Relaxed structures: CsTlCl3

Superlattices of CsTlCl3 and CsInCl3 were built with (111) interfaces. Each has n planes of Tl and then n of In, and n was varied. Each stands free: its atoms and lattice relaxed, so the two kinds of layer share one in-plane lattice. The two pure crystals are given unstrained, in the same structure.

CsTlCl3 (Fm-3m), unstable to distortion according to a learned potential, relaxed in PBE (our DFT code):
{"group": "Fm-3m", "cell": {"a": 11.339}, "sites": [["Cl", "24e", 0, 0, 0.233], ["Cs", "8c", 0.25, 0.25, 0.25], ["Tl", "4a", 0, 0, 0], ["Tl", "4b", 0, 0, 0.5]]}

CsTlCl3 (Fm-3m), unstable to distortion according to a learned potential, relaxed in SCAN (VASP):
{"group": "Fm-3m", "cell": {"a": 11.114}, "sites": [["Cl", "24e", 0, 0, 0.2339], ["Cs", "8c", 0.25, 0.25, 0.25], ["Tl", "4a", 0, 0, 0], ["Tl", "4b", 0, 0, 0.5]]}

Cs2TlInCl6 (Fm-3m), 1 + 1 superlattice, unstable to distortion according to a learned potential, relaxed in PBE (our DFT code):
{"group": "Fm-3m", "cell": {"a": 11.259}, "sites": [["Cl", "24e", 0, 0, 0.273], ["Cs", "8c", 0.25, 0.25, 0.25], ["In", "4b", 0, 0, 0.5], ["Tl", "4a", 0, 0, 0]]}

Cs2TlInCl6 (Fm-3m), 1 + 1 superlattice, unstable to distortion according to a learned potential, relaxed in SCAN (VASP):
{"group": "Fm-3m", "cell": {"a": 11.033}, "sites": [["Cl", "24e", 0, 0, 0.2719], ["Cs", "8c", 0.25, 0.25, 0.25], ["In", "4b", 0, 0, 0.5], ["Tl", "4a", 0, 0, 0]]}

CsInCl3 (Fm-3m), relaxed in PBE (our DFT code):
{"group": "Fm-3m", "cell": {"a": 11.171}, "sites": [["Cl", "24e", 0, 0, 0.2297], ["Cs", "8c", 0.25, 0.25, 0.25], ["In", "4a", 0, 0, 0], ["In", "4b", 0, 0, 0.5]]}

CsInCl3 (Fm-3m), relaxed in SCAN (VASP):
{"group": "Fm-3m", "cell": {"a": 10.983}, "sites": [["Cl", "24e", 0, 0, 0.2299], ["Cs", "8c", 0.25, 0.25, 0.25], ["In", "4a", 0, 0, 0], ["In", "4b", 0, 0, 0.5]]}
